Relaxed structures: TaNbC2

Films of TaNbC2 with (11-20) faces were cut to different thicknesses. Each has the bulk's composition, and bare surfaces. Indices refer to the conventional cell of the ordered crystal (R-3m). On the cubic axes of the simpler crystal in which Nb and Ta aren't told apart, (11-20) is of the type {110}. The in-plane lattice was held at the bulk's, and all atoms relaxed.

The (11-20) surface of TaNbC2 (R-3m), 4.7 Å film, relaxed in r2SCAN:
12
Lattice="5.4825 0.002 0 -1.8245 5.1622 0 0 0 16.1432" pbc="T T F"
C 0.944 1.284 6.487
C 2.714 3.88 6.487
Ta 2.741 0.001 6.676
Nb -0.912 2.581 6.658
Nb 0 0 8.072
C 3.657 1.304 8.072
Ta 1.829 2.582 8.072
C 0.001 3.86 8.072
Ta 2.741 0.001 9.468
Nb -0.912 2.581 9.485
C 0.944 1.284 9.656
C 2.714 3.88 9.656

The (11-20) surface of TaNbC2 (R-3m), 6.3 Å film, relaxed in r2SCAN:
16
Lattice="5.4825 0.002 0 -1.8245 5.1622 0 0 0 17.7148" pbc="T T F"
C 0.94 1.278 6.506
C 2.718 3.886 6.506
Ta 2.741 0.001 6.68
Nb -0.912 2.581 6.666
Nb 0 0 7.982
C 3.639 1.278 8.022
Ta 1.829 2.582 7.964
C 0.019 3.886 8.022
C 0.931 1.305 9.693
Nb -0.912 2.581 9.732
C 2.727 3.859 9.693
Ta 2.741 0.001 9.75
Nb 0 0 11.048
Ta 1.829 2.582 11.035
C 3.63 1.305 11.209
C 0.028 3.86 11.209

The (11-20) surface of TaNbC2 (R-3m), 7.9 Å film, relaxed in r2SCAN:
20
Lattice="5.4825 0.002 0 -1.8245 5.1622 0 0 0 19.2864" pbc="T T F"
C 0.947 1.282 6.491
C 2.711 3.882 6.491
Ta 2.741 0.001 6.682
Nb -0.912 2.581 6.676
Nb 0 0 7.951
C 3.638 1.283 8.041
Ta 1.829 2.582 7.969
C 0.02 3.881 8.041
Ta 2.741 0.001 9.643
C 0.93 1.304 9.643
Nb -0.912 2.581 9.643
C 2.728 3.86 9.643
C 3.638 1.283 11.245
C 0.02 3.881 11.245
Nb 0 0 11.335
Ta 1.829 2.582 11.318
Ta 2.741 0.001 12.604
Nb -0.912 2.581 12.61
C 0.947 1.282 12.796
C 2.711 3.882 12.796

The (11-20) surface of TaNbC2 (R-3m), 9.4 Å film, relaxed in r2SCAN:
24
Lattice="5.4825 0.002 0 -1.8245 5.1622 0 0 0 20.8579" pbc="T T F"
C 0.945 1.281 6.482
C 2.713 3.883 6.482
Ta 2.741 0.001 6.667
Nb -0.912 2.581 6.656
Nb 0 0 7.953
C 3.636 1.281 8.033
Ta 1.829 2.582 7.953
C 0.022 3.883 8.033
Ta 2.741 0.001 9.633
Nb -0.912 2.581 9.594
C 0.93 1.301 9.651
C 2.728 3.863 9.651
C 3.64 1.282 11.207
Ta 1.829 2.582 11.225
C 0.018 3.882 11.207
Nb 0 0 11.264
C 0.934 1.302 12.825
C 2.724 3.862 12.825
Ta 2.741 0.001 12.905
Nb -0.912 2.581 12.905
Nb 0 0 14.202
Ta 1.829 2.582 14.191
C 3.625 1.302 14.376
C 0.033 3.862 14.376
